Relaxed structures: InAlAsSb

In InAlAsSb, every Sb atom was replaced by P or Bi. Each began in the structure of InAlAsSb, and the atoms and the lattice relaxed within its symmetry.

InAlAsSb (P-4m2), relaxed in r2SCAN:
{"group": "P-4m2", "cell": {"a": 4.327, "c": 12.286}, "sites": [["Al", "2g", 0, 0.5, 0.8741], ["As", "2e", 0, 0, 0.2319], ["In", "2g", 0, 0.5, 0.358], ["Sb", "1b", 0.5, 0.5, 0], ["Sb", "1c", 0.5, 0.5, 0.5]]}

InAlAsSb (P-4m2), relaxed in PBEsol:
{"group": "P-4m2", "cell": {"a": 4.315, "c": 12.224}, "sites": [["Al", "2g", 0, 0.5, 0.8738], ["As", "2e", 0, 0, 0.2323], ["In", "2g", 0, 0.5, 0.3582], ["Sb", "1b", 0.5, 0.5, 0], ["Sb", "1c", 0.5, 0.5, 0.5]]}

InAlAsP (P-4m2), relaxed in r2SCAN:
{"group": "P-4m2", "cell": {"a": 4.088, "c": 11.6}, "sites": [["Al", "2g", 0, 0.5, 0.888], ["As", "2e", 0, 0, 0.2299], ["In", "2g", 0, 0.5, 0.3697], ["P", "1b", 0.5, 0.5, 0], ["P", "1c", 0.5, 0.5, 0.5]]}

InAlAsP (P-4m2), relaxed in PBEsol:
{"group": "P-4m2", "cell": {"a": 4.08, "c": 11.547}, "sites": [["Al", "2g", 0, 0.5, 0.8881], ["As", "2e", 0, 0, 0.2304], ["In", "2g", 0, 0.5, 0.3701], ["P", "1b", 0.5, 0.5, 0], ["P", "1c", 0.5, 0.5, 0.5]]}

InAlAsBi (P-4m2), relaxed in PBEsol:
{"group": "P-4m2", "cell": {"a": 4.373, "c": 12.471}, "sites": [["Al", "2g", 0, 0.5, 0.8707], ["As", "2e", 0, 0, 0.2322], ["Bi", "1b", 0.5, 0.5, 0], ["Bi", "1c", 0.5, 0.5, 0.5], ["In", "2g", 0, 0.5, 0.3544]]}

InAlAsBi (P-4m2), held on the lattice of InAlAsSb, relaxed in r2SCAN:
{"group": "P-4m2", "cell": {"a": 4.327, "c": 12.285}, "sites": [["Al", "2g", 0, 0.5, 0.8709], ["As", "2e", 0, 0, 0.2312], ["Bi", "1b", 0.5, 0.5, 0], ["Bi", "1c", 0.5, 0.5, 0.5], ["In", "2g", 0, 0.5, 0.354]]}

InAlAsBi (P-4m2), held on the lattice of InAlAsSb, relaxed in PBEsol:
{"group": "P-4m2", "cell": {"a": 4.315, "c": 12.224}, "sites": [["Al", "2g", 0, 0.5, 0.8705], ["As", "2e", 0, 0, 0.2316], ["Bi", "1b", 0.5, 0.5, 0], ["Bi", "1c", 0.5, 0.5, 0.5], ["In", "2g", 0, 0.5, 0.3539]]}
